Relaxed structures from a DFT study of interstitial C in BN (F-43m)

They can include metastable forms and reference structures, such as a clean host or a free molecule. Learned potentials proposed many of the starting structures, and made any amorphous part.

A periodic cell (B64CN64, charge -1, net moment 1 μB), relaxed in HSE06:
129
Lattice="-7.2194 0 7.2194 0 7.2194 7.2194 -7.2194 7.2194 0" pbc="T T T"
B -1.8 1.802 0.028
B -3.605 3.606 0.029
B -5.419 5.42 0.029
B -7.224 7.224 0.028
B -3.608 1.796 1.824
B -5.418 3.607 1.825
B -1.795 3.609 1.824
B -7.229 5.417 1.824
B -3.606 5.418 1.825
B -5.416 7.23 1.824
N -2.704 2.705 2.721
N -4.512 4.513 2.721
N -6.32 6.321 2.721
N -8.122 8.123 2.718
B -5.417 1.797 3.623
B -7.228 3.608 3.623
B -3.606 3.607 3.622
B -5.418 5.418 3.622
B -1.796 5.418 3.623
B -7.224 7.225 3.624
B -3.607 7.229 3.623
B -9.019 9.021 3.624
N -4.511 2.703 4.517
N -6.322 4.513 4.517
N -2.702 4.512 4.517
N -8.13 6.321 4.518
N -4.513 6.323 4.517
N -9.923 8.115 4.519
N -6.32 8.13 4.519
N -8.114 9.924 4.519
B -5.419 3.606 5.418
B -7.229 5.419 5.419
B -3.605 5.42 5.418
B -9.024 7.22 5.432
B -5.418 7.229 5.419
B -10.826 9.016 5.419
B -7.219 9.025 5.432
B -9.015 10.827 5.419
B -8.998 3.613 5.468
B -10.815 5.429 5.474
B -12.632 7.247 5.468
B -3.612 8.999 5.468
B -5.428 10.816 5.475
B -7.245 12.633 5.468
N -6.326 2.699 6.306
N -8.122 4.514 6.331
N -4.512 4.513 6.306
N -6.328 6.329 6.302
N -2.698 6.327 6.306
N -11.73 8.123 6.331
N -8.122 8.123 6.331
N -4.513 8.123 6.331
N -9.915 9.916 6.302
N -8.122 11.731 6.331
N -9.915 6.328 6.359
N -6.328 9.917 6.359
B -7.247 3.612 7.197
B -9.015 5.419 7.247
B -5.43 5.431 7.191
B -10.825 7.23 7.247
B -7.219 7.22 7.234
B -3.611 7.248 7.197
B -12.632 8.998 7.198
B -9.024 9.025 7.234
B -5.418 9.016 7.247
B -10.813 10.814 7.191
B -7.229 10.826 7.247
B -8.997 12.633 7.198
N -6.389 4.507 8.031
N -4.506 6.391 8.031
N -11.737 9.855 8.033
N -9.854 11.738 8.032
N -8.12 2.706 8.135
N -9.922 4.514 8.145
N -11.73 6.323 8.146
N -8.114 6.321 8.143
N -13.538 8.124 8.135
N -9.923 8.13 8.142
N -6.32 8.116 8.142
N -2.705 8.122 8.135
N -8.129 9.924 8.143
N -4.513 9.922 8.146
N -6.322 11.732 8.146
N -8.123 13.539 8.136
B -5.442 3.585 8.819
B -3.583 5.443 8.819
B -7.198 5.4 9.035
B -9.019 7.225 9.042
B -5.399 7.199 9.035
B -14.428 9.036 9.043
B -10.844 9.046 9.035
B -7.224 9.02 9.041
B -9.045 10.846 9.035
B -9.035 14.429 9.043
N -11.734 11.736 9.252
N -8.112 4.513 9.941
N -9.924 6.321 9.941
N -11.731 8.132 9.941
N -8.121 8.123 9.944
N -4.512 8.113 9.941
N -6.32 9.924 9.941
N -13.506 9.957 9.925
N -8.131 11.732 9.941
N -9.957 13.507 9.925
N -6.298 6.299 9.957
N -9.945 9.945 9.957
C -11.731 11.731 10.554
B -7.211 7.213 10.839
B -9.031 9.032 10.839
B -12.617 9.044 10.852
B -14.419 10.847 10.851
B -9.043 12.618 10.851
B -10.846 14.421 10.852
B -10.768 10.77 11.064
B -12.693 12.693 11.066
N -8.121 6.32 11.747
N -9.924 8.123 11.747
N -6.319 8.122 11.747
N -8.122 9.926 11.747
N -11.727 9.857 11.849
N -13.607 11.736 11.849
N -9.856 11.728 11.848
N -11.736 13.608 11.848
B -9.02 7.224 12.638
B -7.223 9.021 12.638
N -8.122 8.123 13.551
N -9.917 9.918 13.576
N -11.731 11.732 13.576
N -13.545 13.546 13.577

A periodic cell (B64CN64, charge -2), relaxed in HSE06:
129
Lattice="-7.2194 0 7.2194 0 7.2194 7.2194 -7.2194 7.2194 0" pbc="T T T"
B -0.033 1.687 1.706
B -5.407 3.621 1.811
B -1.866 3.605 1.766
B -7.211 5.42 1.809
N -2.73 2.696 2.702
N -4.507 4.521 2.716
N -6.31 6.319 2.713
N -8.148 8.075 2.688
B -0.231 3.346 3.378
B -5.402 1.818 3.629
B -7.21 3.621 3.626
B -3.609 3.612 3.622
B -9.009 5.427 3.626
B -5.41 5.422 3.624
B -1.822 5.403 3.609
B -7.221 7.217 3.614
B -10.77 7.272 3.629
B -9.039 9.002 3.609
B -5.459 9.011 3.582
N -4.503 2.718 4.53
N -6.309 4.52 4.53
N -2.717 4.515 4.525
N -8.106 6.323 4.53
N -4.513 6.321 4.524
N -9.895 8.145 4.523
N -6.319 8.113 4.525
N -8.167 9.887 4.511
B -7.205 1.818 5.437
B -9.009 3.624 5.437
B -5.408 3.617 5.449
B -7.208 5.42 5.444
B -3.616 5.413 5.438
B -8.995 7.24 5.435
B -5.417 7.221 5.432
B -12.589 7.263 5.448
B -10.803 9.043 5.438
B -7.203 9.044 5.412
B -9.012 10.835 5.416
B -10.777 5.458 5.452
N -6.305 2.721 6.345
N -8.104 4.521 6.345
N -4.516 4.513 6.348
N -9.883 6.343 6.346
N -6.31 6.316 6.347
N -2.708 6.319 6.319
N -11.7 8.143 6.332
N -8.097 8.137 6.331
N -4.514 8.13 6.318
N -9.897 9.94 6.319
N -6.301 9.949 6.322
N -8.112 11.743 6.317
B -10.81 3.629 7.234
B -12.605 5.439 7.238
B -9.004 5.43 7.245
B -14.416 7.213 7.21
B -10.8 7.246 7.242
B -7.209 7.23 7.243
B -3.614 7.22 7.224
B -9.009 9.038 7.233
B -5.416 9.041 7.219
B -7.207 10.846 7.212
B -9.017 12.625 7.219
B -7.203 3.61 7.275
B -5.418 5.397 7.286
B -12.588 9.05 7.256
B -10.836 10.804 7.261
N -8.152 2.682 8.091
N -9.938 4.519 8.111
N -11.711 6.334 8.139
N -8.117 6.339 8.149
N -4.506 6.327 8.139
N -13.53 8.076 8.077
N -9.895 8.127 8.14
N -6.307 8.141 8.131
N -2.714 8.118 8.117
N -11.661 9.878 8.091
N -8.107 9.943 8.131
N -4.509 9.937 8.125
N -9.91 11.737 8.128
N -6.302 11.745 8.127
N -8.114 13.529 8.116
N -6.347 4.535 8.204
B -10.821 5.429 9.033
B -12.625 7.227 9.024
B -9.015 7.236 9.041
B -5.412 7.238 9.043
B -7.213 9.039 9.036
B -3.617 9.025 9.025
B -10.837 9.056 9.015
B -9.02 10.84 9.036
B -10.801 12.64 9.039
B -9.027 14.42 9.021
B -7.243 5.421 9.073
B -12.912 11.064 9.553
N -13.654 9.669 9.798
N -8.277 4.487 9.855
N -9.932 6.332 9.937
N -11.73 8.122 9.929
N -8.114 8.144 9.942
N -4.498 8.142 9.937
N -9.914 9.947 9.94
N -6.306 9.94 9.939
N -8.108 11.741 9.939
N -9.901 13.551 9.933
N -6.296 6.38 9.954
N -11.627 11.83 9.984
B -10.833 7.234 10.831
B -7.205 7.235 10.847
B -9.023 9.043 10.836
N -13.579 11.304 10.813
B -10.815 10.865 10.85
B -12.476 12.83 10.93
N -8.127 6.331 11.726
N -9.928 8.133 11.731
N -11.727 9.946 11.73
N -8.11 9.941 11.747
N -6.3 8.145 11.754
N -9.895 11.754 11.763
N -11.601 13.674 11.782
C -13.284 11.994 11.909
B -9.025 7.221 12.624
B -10.839 9.043 12.619
B -7.18 5.482 12.661
B -12.547 10.904 12.707
N -8.12 8.12 13.528
N -9.927 9.932 13.531
N -11.653 11.764 13.605
N -13.507 13.581 13.574
B -9.034 9.02 14.42

A periodic cell (B64CN64, charge +4), relaxed in HSE06:
129
Lattice="-7.2194 0 7.2194 0 7.2194 7.2194 -7.2194 7.2194 0" pbc="T T T"
B -1.805 1.805 0.019
B -0.128 0.129 0.128
B -3.481 3.482 0.129
B -5.414 5.416 0.168
B -1.807 0.015 1.81
B -3.596 1.803 1.811
B -0.016 1.806 1.809
B -5.41 3.608 1.833
B -1.804 3.596 1.809
B -7.221 5.42 1.833
B -3.607 5.411 1.833
B -5.419 7.223 1.833
N -2.707 2.707 2.708
N -4.511 4.512 2.711
N -6.318 6.319 2.711
N -8.123 8.123 2.708
B -3.5 0.111 3.5
B -0.119 3.492 3.491
B -5.411 1.833 3.607
B -1.806 1.804 3.6
B -7.214 3.616 3.615
B -3.616 3.616 3.616
B -8.997 5.419 3.607
B -5.415 5.415 3.622
B -1.832 5.412 3.608
B -7.214 7.214 3.617
B -3.615 7.215 3.616
B -5.418 8.998 3.607
N -4.511 2.713 4.51
N -6.316 4.514 4.513
N -2.712 4.512 4.51
N -8.118 6.318 4.51
N -4.513 6.317 4.512
N -9.929 8.12 4.508
N -6.317 8.118 4.509
N -8.119 9.93 4.507
B -5.419 0.175 5.417
B -7.223 1.834 5.42
B -3.607 1.833 5.412
B -8.996 3.607 5.42
B -5.415 3.622 5.415
B -1.831 3.609 5.411
B -10.656 5.411 5.417
B -7.209 5.416 5.416
B -3.621 5.416 5.415
B -0.171 5.42 5.416
B -8.998 7.223 5.412
B -5.415 7.21 5.416
B -1.833 7.223 5.42
B -7.221 8.998 5.411
B -3.606 8.997 5.42
B -5.41 10.659 5.416
N -6.319 2.714 6.318
N -8.117 4.511 6.318
N -4.513 4.515 6.315
N -9.905 6.322 6.321
N -6.316 6.316 6.315
N -2.713 6.32 6.318
N -11.728 8.144 6.321
N -8.121 8.123 6.312
N -4.51 8.118 6.317
N -9.926 9.928 6.311
N -6.32 9.908 6.32
N -8.142 11.729 6.321
B -5.42 1.833 7.224
B -7.214 3.616 7.216
B -3.614 3.616 7.215
B -8.997 5.411 7.223
B -5.414 5.415 7.21
B -1.831 5.421 7.223
B -10.82 7.23 7.23
B -7.214 7.215 7.214
B -3.615 7.215 7.216
B -9.024 9.026 7.218
B -5.41 8.998 7.223
B -7.228 10.821 7.23
N -8.123 2.708 8.124
N -9.928 4.507 8.12
N -6.318 4.511 8.117
N -11.727 6.323 8.141
N -8.122 6.314 8.12
N -4.511 6.319 8.117
N -13.542 8.121 8.12
N -9.927 8.122 8.12
N -6.313 8.123 8.12
N -2.707 8.123 8.124
N -11.736 9.928 8.12
N -8.121 9.929 8.119
N -4.507 9.929 8.12
N -9.926 11.738 8.12
N -6.321 11.729 8.14
N -8.12 13.543 8.12
B -5.419 3.607 8.998
B -7.223 5.412 8.997
B -3.605 5.419 8.998
B -9.025 7.218 9.025
B -5.411 7.225 8.997
B -10.832 9.025 9.024
B -7.217 9.026 9.024
B -9.024 10.832 9.024
N -8.12 4.509 9.929
N -9.927 6.313 9.925
N -6.323 6.323 9.903
N -11.736 8.122 9.926
N -8.121 8.123 9.925
N -4.509 8.12 9.929
N -13.541 9.93 9.929
N -9.927 9.928 9.925
N -6.312 9.928 9.925
N -11.727 11.727 9.903
N -8.121 11.737 9.925
N -9.93 13.541 9.929
B -5.415 5.415 10.653
B -7.23 7.231 10.819
B -9.024 9.026 10.832
B -10.818 10.819 10.819
N -8.142 6.325 11.725
N -9.926 8.123 11.735
N -6.323 8.144 11.725
N -11.725 9.907 11.725
N -8.121 9.928 11.735
N -9.905 11.726 11.726
N -13.457 11.813 11.807
N -11.803 13.465 11.802
C -12.631 12.638 12.623
N -8.121 8.122 13.54
N -9.928 9.928 13.541
N -11.812 11.817 13.45
N -13.453 13.457 13.451

A periodic cell (B64CN64, charge +3, net moment 1 μB), relaxed in HSE06:
129
Lattice="-7.2194 0 7.2194 0 7.2194 7.2194 -7.2194 7.2194 0" pbc="T T T"
B -1.803 1.809 0.013
B -0.082 0.067 0.082
B -3.547 3.532 0.079
B -5.399 5.438 0.237
B -1.81 0.013 1.811
B -3.599 1.802 1.811
B -0.012 1.808 1.804
B -5.406 3.599 1.84
B -1.803 3.6 1.804
B -7.232 5.424 1.84
B -3.596 5.409 1.834
B -5.421 7.235 1.834
N -2.703 2.712 2.703
N -4.509 4.513 2.711
N -6.318 6.322 2.712
N -8.118 8.127 2.703
B -0.08 3.531 3.546
B -3.573 0.038 3.575
B -5.403 1.822 3.599
B -1.809 1.802 3.601
B -7.215 3.615 3.616
B -3.612 3.61 3.613
B -9.009 5.427 3.599
B -5.415 5.415 3.621
B -1.833 5.41 3.597
B -7.22 7.218 3.613
B -3.614 7.216 3.614
B -5.42 8.996 3.596
N -4.508 2.713 4.507
N -6.316 4.515 4.511
N -2.712 4.513 4.508
N -8.118 6.322 4.507
N -4.512 6.318 4.511
N -9.912 8.137 4.502
N -6.317 8.118 4.508
N -8.119 9.93 4.513
B -5.348 0.083 5.348
B -10.746 5.482 5.347
B -7.21 1.82 5.413
B -3.598 1.822 5.405
B -9.01 3.62 5.413
B -5.412 3.617 5.413
B -1.838 3.6 5.408
B -7.213 5.418 5.413
B -3.62 5.416 5.416
B -0.233 5.438 5.396
B -9.009 7.232 5.405
B -5.415 7.21 5.416
B -1.833 7.235 5.422
B -7.231 8.991 5.408
B -3.595 8.996 5.421
B -5.391 10.594 5.396
N -6.314 2.711 6.314
N -8.119 4.515 6.313
N -4.512 4.515 6.314
N -9.915 6.328 6.308
N -6.315 6.318 6.314
N -2.712 6.322 6.317
N -11.721 8.134 6.308
N -8.12 8.122 6.313
N -4.508 8.118 6.317
N -9.928 9.93 6.313
N -6.315 9.894 6.315
N -8.155 11.735 6.315
B -5.413 1.819 7.21
B -7.213 3.617 7.214
B -3.615 3.615 7.216
B -9.011 5.417 7.211
B -5.412 5.418 7.214
B -1.838 5.424 7.232
B -10.81 7.24 7.209
B -7.215 7.215 7.216
B -3.612 7.218 7.222
B -9.021 9.029 7.213
B -5.406 8.991 7.233
B -7.222 10.827 7.223
N -8.12 2.711 8.119
N -9.934 4.512 8.114
N -6.315 4.515 8.118
N -8.121 6.314 8.12
N -4.508 6.322 8.117
N -13.537 8.116 8.115
N -9.922 8.127 8.116
N -6.314 8.122 8.119
N -2.704 8.127 8.118
N -11.735 9.928 8.119
N -8.113 9.936 8.112
N -4.514 9.93 8.119
N -9.927 11.736 8.119
N -8.12 13.537 8.12
N -11.713 6.337 8.151
N -6.316 11.734 8.155
B -5.413 3.62 9.011
B -7.21 5.418 9.011
B -3.598 5.427 9.01
B -9.018 7.223 9.019
B -5.403 7.232 9.01
B -10.827 9.031 9.019
B -7.213 9.029 9.022
B -9.021 10.836 9.021
N -8.114 4.512 9.933
N -9.924 6.317 9.923
N -6.31 6.329 9.914
N -11.732 8.125 9.923
N -8.118 8.127 9.921
N -4.502 8.138 9.912
N -13.537 9.935 9.933
N -9.922 9.931 9.921
N -6.314 9.929 9.927
N -11.721 11.74 9.914
N -8.12 11.736 9.927
N -9.912 13.548 9.912
B -5.347 5.484 10.747
B -7.208 7.24 10.81
B -9.018 9.031 10.827
B -10.809 10.841 10.809
N -8.152 6.338 11.711
N -9.924 8.125 11.731
N -6.31 8.134 11.72
N -11.711 9.896 11.71
N -8.121 9.929 11.734
N -9.915 11.74 11.719
N -11.683 13.586 11.682
N -13.457 11.813 11.763
C -12.995 12.269 12.998
N -8.115 8.116 13.536
N -9.934 9.934 13.535
N -11.759 11.809 13.457
N -13.456 13.506 13.458

A periodic cell (B64CN64, charge +2), relaxed in DD-RSH-CAM:
129
Lattice="-7.2194 0 7.2194 0 7.2194 7.2194 -7.2194 7.2194 0" pbc="T T T"
B -3.609 3.618 0.013
B -3.611 1.816 1.82
B -5.401 3.589 1.822
B -3.611 5.425 1.816
B -9.038 7.219 1.821
B -5.403 7.207 1.816
N -2.709 2.724 2.709
N -4.512 4.521 2.708
N -6.331 6.324 2.686
N -8.115 8.135 2.687
B -3.611 0.007 3.614
B -5.402 1.817 3.611
B -1.816 1.816 3.612
B -7.211 3.618 3.613
B -3.609 3.623 3.612
B -0.01 3.618 3.611
B -9.025 5.42 3.62
B -5.406 5.425 3.609
B -1.814 5.426 3.614
B -7.222 7.231 3.609
B -5.42 9.03 3.614
N -4.509 2.725 4.51
N -6.312 4.54 4.501
N -2.708 4.522 4.512
N -8.124 6.332 4.504
N -4.509 6.332 4.507
N -9.931 8.13 4.507
N -6.317 8.127 4.504
N -8.127 9.923 4.503
B -5.405 0.01 5.407
B -3.608 1.817 5.405
B -7.171 1.935 5.355
B -9.024 3.645 5.417
B -1.819 3.589 5.403
B -5.393 3.666 5.396
B -10.825 5.422 5.419
B -7.216 5.442 5.411
B -3.607 5.427 5.408
B -9.027 7.232 5.415
B -5.413 7.229 5.416
B -1.812 7.205 5.407
B -7.223 9.02 5.413
B -3.611 9.03 5.423
B -5.411 10.808 5.413
B -7.231 12.543 5.359
N -6.294 2.789 6.294
N -8.125 4.544 6.314
N -4.5 4.541 6.312
N -9.935 6.332 6.316
N -6.315 6.334 6.314
N -2.686 6.323 6.331
N -11.749 8.14 6.322
N -8.125 8.127 6.314
N -4.504 8.127 6.318
N -9.935 9.924 6.312
N -6.315 9.916 6.314
N -8.135 11.688 6.306
C -7.214 0.658 7.225
B -5.352 1.937 7.175
B -3.612 3.618 7.214
B -7.218 3.679 7.22
B -9.03 5.442 7.225
B -5.409 5.442 7.218
B -10.831 7.233 7.219
B -7.219 7.231 7.221
B -3.608 7.231 7.223
B -9.028 9.021 7.218
B -5.412 9.021 7.226
B -7.22 10.79 7.222
B -9.088 12.535 7.216
B -5.357 12.544 7.234
B -7.235 13.714 7.239
B -9.084 1.93 7.273
N -8.143 2.785 8.143
N -9.937 4.539 8.127
N -6.314 4.544 8.124
N -11.75 6.324 8.11
N -8.125 6.334 8.125
N -4.504 6.332 8.124
N -9.935 8.127 8.122
N -6.315 8.127 8.125
N -2.688 8.135 8.117
N -13.535 8.334 8.101
N -8.126 9.916 8.125
N -4.503 9.924 8.128
N -11.72 9.963 8.119
N -9.954 11.7 8.125
N -6.305 11.689 8.135
N -8.195 13.336 8.191
B -5.415 3.644 9.027
B -9.044 3.663 9.047
B -7.223 5.441 9.032
B -3.618 5.418 9.027
B -9.025 7.23 9.027
B -5.413 7.231 9.028
B -10.828 9.032 9.021
B -7.216 9.022 9.03
B -9.031 10.807 9.033
B -7.269 1.931 9.085
B -7.213 12.537 9.09
N -8.128 4.54 9.937
N -9.931 6.332 9.931
N -6.316 6.332 9.935
N -11.746 8.13 9.913
N -8.121 8.128 9.935
N -4.508 8.129 9.931
N -9.932 9.922 9.933
N -6.312 9.924 9.936
N -13.541 9.959 9.935
N -11.732 11.744 9.93
N -9.928 13.541 9.928
N -8.125 11.702 9.954
B -5.418 5.42 10.827
B -10.828 7.224 10.832
B -7.218 7.233 10.833
B -9.018 9.032 10.83
B -10.83 10.835 10.832
N -9.91 8.13 11.748
N -6.322 8.139 11.749
N -11.727 9.923 11.728
N -8.118 9.962 11.722
N -13.537 11.704 11.71
N -9.93 11.744 11.732
N -11.738 13.543 11.737
N -8.11 6.323 11.751
N -8.095 8.326 13.542
N -9.934 9.958 13.541
N -11.711 11.706 13.536
N -13.487 13.357 13.484

A periodic cell (B64CN64, charge +1, net moment 1 μB), relaxed in DD-RSH-CAM:
129
Lattice="-7.2194 0 7.2194 0 7.2194 7.2194 -7.2194 7.2194 0" pbc="T T T"
B -1.801 1.802 0.021
B -3.606 3.606 0.032
B -5.418 5.42 0.032
B -7.223 7.224 0.021
B -3.607 1.806 1.822
B -5.415 3.61 1.826
B -1.805 3.608 1.822
B -7.218 5.418 1.822
B -3.609 5.416 1.826
B -9.019 7.225 1.811
B -5.417 7.22 1.822
B -7.224 9.02 1.811
N -2.705 2.706 2.721
N -4.512 4.513 2.721
N -6.318 6.32 2.721
N -8.122 8.123 2.717
B -3.62 0.009 3.629
B -5.417 1.806 3.625
B -7.218 3.607 3.625
B -3.609 3.61 3.622
B -0.007 3.621 3.629
B -9.017 5.405 3.629
B -5.415 5.415 3.622
B -1.805 5.418 3.625
B -7.22 7.221 3.622
B -3.607 7.22 3.625
B -9.023 9.024 3.622
B -5.404 9.017 3.629
N -4.511 2.705 4.519
N -6.32 4.513 4.519
N -2.704 4.513 4.519
N -8.128 6.32 4.519
N -4.513 6.321 4.519
N -9.924 8.117 4.519
N -6.319 8.128 4.519
N -8.115 9.925 4.519
B -7.223 1.802 5.425
B -5.418 3.606 5.415
B -7.223 5.416 5.419
B -3.606 5.42 5.415
B -9.023 7.221 5.432
B -5.415 7.224 5.419
B -1.801 7.223 5.425
B -10.828 9.021 5.419
B -7.22 9.024 5.432
B -9.02 10.829 5.419
B -8.996 3.604 5.465
B -10.816 5.429 5.485
B -12.641 7.248 5.465
B -3.602 8.997 5.465
B -5.428 10.817 5.485
B -7.248 12.641 5.465
N -6.323 2.701 6.313
N -8.122 4.514 6.33
N -4.512 4.513 6.31
N -6.324 6.325 6.31
N -2.7 6.325 6.313
N -11.73 8.122 6.33
N -8.122 8.123 6.331
N -4.514 8.123 6.33
N -9.919 9.92 6.31
N -8.121 11.731 6.33
N -9.918 6.325 6.352
N -6.325 9.92 6.352
B -7.248 3.605 7.199
B -3.597 3.598 7.182
B -9.019 5.417 7.247
B -5.427 5.428 7.182
B -10.828 7.225 7.247
B -7.22 7.221 7.234
B -3.603 7.25 7.199
B -12.64 8.996 7.199
B -9.023 9.024 7.234
B -5.416 9.021 7.247
B -7.224 10.829 7.248
B -8.995 12.64 7.199
N -8.123 2.707 8.133
N -9.923 4.513 8.142
N -6.369 4.508 8.061
N -11.73 6.321 8.143
N -8.115 6.319 8.142
N -4.507 6.37 8.061
N -13.538 8.121 8.133
N -9.925 8.129 8.142
N -6.319 8.117 8.142
N -2.705 8.124 8.133
N -11.736 9.875 8.061
N -8.128 9.926 8.143
N -4.513 9.924 8.143
N -9.874 11.737 8.061
N -6.32 11.732 8.143
N -8.12 13.539 8.133
B -5.507 3.519 8.822
B -3.517 5.507 8.822
B -7.224 5.407 9.04
B -9.023 7.221 9.044
B -5.406 7.225 9.04
B -10.837 9.02 9.04
B -7.221 9.024 9.044
B -9.02 10.838 9.04
N -11.731 11.732 9.303
N -8.118 4.513 9.941
N -9.924 6.32 9.941
N -11.731 8.126 9.941
N -8.122 8.123 9.944
N -4.512 8.119 9.941
N -6.319 9.925 9.941
N -13.513 9.95 9.925
N -8.125 11.732 9.941
N -9.949 13.514 9.925
N -6.306 6.307 9.958
N -9.938 9.939 9.958
C -11.731 11.732 10.523
B -7.226 7.227 10.85
B -9.017 9.019 10.85
B -10.725 10.728 11.053
B -12.737 12.736 11.053
N -8.123 6.32 11.748
N -9.924 8.121 11.748
N -6.319 8.124 11.748
N -8.12 9.926 11.748
N -11.734 9.876 11.819
N -13.588 11.73 11.82
N -9.875 11.734 11.82
N -11.729 13.589 11.819
N -8.122 8.123 13.55
N -9.92 9.921 13.568
N -11.731 11.732 13.571
N -13.543 13.543 13.568

A periodic cell (B64CN64), relaxed in DD-RSH-CAM:
129
Lattice="-7.2194 0 7.2194 0 7.2194 7.2194 -7.2194 7.2194 0" pbc="T T T"
B -1.803 1.799 0.024
B -3.605 3.605 0.031
B -5.419 5.421 0.032
B -7.222 7.227 0.023
B -3.608 1.795 1.822
B 0 1.814 1.815
B -5.415 3.606 1.826
B -1.806 3.607 1.822
B -7.218 5.419 1.823
B -3.609 5.419 1.825
B -9.023 7.212 1.816
B -5.416 7.232 1.822
N -2.708 2.701 2.72
N -4.512 4.513 2.721
N -6.315 6.325 2.72
N -8.121 8.123 2.717
B -5.414 1.793 3.622
B -7.217 3.607 3.624
B -3.61 3.606 3.621
B -9.01 5.407 3.635
B -5.414 5.419 3.621
B -1.808 5.419 3.624
B -7.216 7.229 3.622
B -3.608 7.232 3.623
B -9.027 9.016 3.622
B -7.234 10.839 3.636
N -4.512 2.7 4.516
N -6.317 4.515 4.518
N -2.707 4.511 4.518
N -8.119 6.326 4.52
N -4.512 6.326 4.516
N -9.927 8.106 4.516
N -6.315 8.14 4.516
N -8.125 9.919 4.52
B -7.219 1.799 5.421
B -5.417 3.605 5.415
B -7.22 5.42 5.42
B -3.607 5.421 5.415
B -9.022 7.221 5.432
B -5.415 7.232 5.416
B -1.805 7.226 5.422
B -10.829 9.013 5.417
B -7.221 9.024 5.432
B -9.024 10.825 5.42
B -8.983 3.611 5.473
B -10.808 5.427 5.485
B -12.637 7.234 5.458
B -3.607 9.011 5.458
B -5.435 10.819 5.485
B -7.261 12.634 5.474
N -6.325 2.7 6.307
N -8.118 4.517 6.333
N -4.512 4.513 6.306
N -6.322 6.331 6.305
N -2.699 6.326 6.308
N -11.732 8.118 6.327
N -8.122 8.123 6.331
N -4.512 8.128 6.326
N -9.921 9.914 6.305
N -8.125 11.728 6.333
N -9.918 6.33 6.358
N -6.325 9.916 6.357
B -5.417 1.786 7.2
B -7.251 3.611 7.196
B -3.595 3.597 7.186
B -9.018 5.42 7.248
B -5.428 5.429 7.186
B -10.829 7.232 7.249
B -7.219 7.22 7.234
B -3.608 7.241 7.2
B -9.024 9.025 7.235
B -5.415 9.015 7.249
B -7.225 10.825 7.249
B -8.992 12.634 7.196
N -6.397 4.513 8.035
N -9.847 11.732 8.036
N -8.127 2.707 8.132
N -9.925 4.514 8.143
N -11.732 6.325 8.145
N -8.121 6.324 8.142
N -4.497 6.361 8.051
N -13.538 8.128 8.134
N -9.928 8.138 8.145
N -6.315 8.107 8.144
N -2.706 8.117 8.134
N -11.746 9.886 8.053
N -8.122 9.921 8.142
N -4.511 9.921 8.144
N -6.318 11.731 8.144
N -8.117 13.538 8.132
B -5.497 3.599 8.825
B -3.527 5.429 8.824
B -7.223 5.404 9.033
B -9.026 7.228 9.043
B -5.397 7.193 9.04
B -7.217 9.017 9.043
B -10.846 9.053 9.04
B -9.02 10.841 9.033
N -11.736 11.74 9.294
N -8.126 4.512 9.941
N -9.928 6.324 9.941
N -11.732 8.141 9.94
N -8.121 8.122 9.944
N -4.51 8.104 9.94
N -6.315 9.921 9.941
N -13.521 9.968 9.925
N -8.118 11.733 9.941
N -9.941 13.498 9.924
N -6.311 6.285 9.961
N -9.932 9.959 9.96
C -11.731 11.73 10.545
B -7.222 7.213 10.843
B -12.621 9.046 10.842
B -9.02 9.031 10.844
B -10.841 14.418 10.843
B -10.7 10.799 11.066
B -12.76 12.662 11.068
N -8.129 6.32 11.749
N -9.926 8.131 11.745
N -6.316 8.114 11.744
N -8.114 9.925 11.749
N -11.731 9.899 11.816
N -11.732 13.565 11.816
N -13.628 11.725 11.854
N -9.835 11.74 11.853
N -8.122 8.123 13.549
N -9.917 9.921 13.57
N -11.731 11.732 13.574
N -13.545 13.543 13.571
